Relaxed structures: Cu2GeS3

In Cu2GeS3, every Cu atom was replaced by Ag or Au. Each began in the structure of Cu2GeS3, and the atoms and the lattice relaxed within its symmetry.

Cu2GeS3 (Cmc21), relaxed in PBEsol:
{"group": "Cmc2_1", "cell": {"a": 11.014, "b": 6.388, "c": 6.11}, "sites": [["Cu", "8b", 0.1646, 0.1654, 0.5005], ["Ge", "4a", 0, 0.325, 0.0241], ["S", "4a", 0, 0.3294, 0.6396], ["S", "8b", 0.1689, 0.1667, 0.1316]]}

Ag2GeS3 (Cmc21), relaxed in r2SCAN:
{"group": "Cmc2_1", "cell": {"a": 11.825, "b": 7.038, "c": 6.449}, "sites": [["Ag", "8b", 0.1552, 0.1475, 0.5022], ["Ge", "4a", 0, 0.3409, 0.0304], ["S", "4a", 0, 0.3588, 0.6669], ["S", "8b", 0.1564, 0.1959, 0.1131]]}

Au2GeS3 (Cmc21), relaxed in PBEsol (doubtful: two programs disagree under PBEsol):
{"group": "Cmc2_1", "cell": {"a": 12.187, "b": 7.893, "c": 5.98}, "sites": [["Au", "8b", 0.1325, 0.0051, 0.4138], ["Ge", "4a", 0, 0.3598, 0.082], ["S", "4a", 0, 0.374, 0.7038], ["S", "8b", 0.1562, 0.2198, 0.1573]]}
